Computed properties of HgSnSe (R3m)

The starting structure is a calculated one from the Alexandria database (agm003606686).

How was it computed?
GPAW relaxed the cell in PBEsol, with GPAW's PBE PAW data sets, plane waves to 550 eV, Gaussian smearing of 0.02 eV. That geometry also served for the hybrid HSE06 (VASP) and MVS (VASP). A copy was also relaxed with the machine-learned potential SevenNet-0.

Computing times, on virtual CPUs of a shared AMD EPYC server
Method | k-points | One run
PBEsol (GPAW) | 8×8×8 | 4.4 min on 2 CPUs
MVS (VASP) | 8×8×8 | not given
r2SCAN (VASP) | 8×8×8 | not given
B1WC (VASP) | 5×5×5 | not given
HSE06 (VASP) | 5×5×5 | not given
RPA@r2SCAN (VASP) | n/a | not given
SevenNet-0 | n/a | under 1 s on 1 CPU
One run is the wall time to compute the 3-atom cell from scratch, at fixed geometry with those k-points, plus any analysis of its bands, orbitals and charges, which differs between methods. The RPA's time for a cell covers about twenty starts of its program, on the primitive cell and several k-meshes, which count as one run.

A machine-learned potential finds that this structure, once disturbed, distorts and gains at least 30 meV per atom. Spin-orbit coupling is left out of the properties listed below, though the crystal holds Hg. MVS is the meta-GGA “made very simple”, a forerunner of SCAN.

Where are the atoms?
data_HgSnSe
_symmetry_space_group_name_H-M 'R3m'
_symmetry_Int_Tables_number 160
_cell_length_a 3.729
_cell_length_b 3.729
_cell_length_c 25.186
_cell_angle_alpha 90
_cell_angle_beta 90
_cell_angle_gamma 120
loop_
_atom_site_label
_atom_site_fract_x
_atom_site_fract_y
_atom_site_fract_z
Se1 0 0 0.8717
Sn1 0 0 0.1405
Hg1 0 0 0.9987

What is known of its stability?
At 0 K, SevenNet-0 finds it unstable, with imaginary vibration in a supercell of 12 atoms (down to 34i cm⁻¹). The RPA's numerical error is about 5 meV per atom in a crystal with a clear gap and 15 in one without, or at times three times that, so it doesn't resolve smaller differences. In RPA@r2SCAN (VASP), at the PBEsol geometry and so with some strain energy, this crystal's formation energy from the elements is −0.140 eV/atom.

What does the calculation predict?
Property | Method and value
Band gap (eV) | PBEsol gives 0.91, HSE06 gives 1.36, MVS gives 0.34
Formation energy (eV/atom) | PBEsol gives −0.099, SevenNet-0 gives −0.201
Volume per atom (Å³) | PBEsol gives 33.70, SevenNet-0 gives 37.84
Harmonic-mean electron mass (m_e) | MVS gives 0.251
Harmonic-mean hole mass (m_e) | MVS gives 0.58

In PBEsol the gap is indirect; the conduction edge is mainly Se p, Hg p and Sn p. r2SCAN in the program VASP disagrees on the harmonic-mean electron mass, giving 0.580 m_e.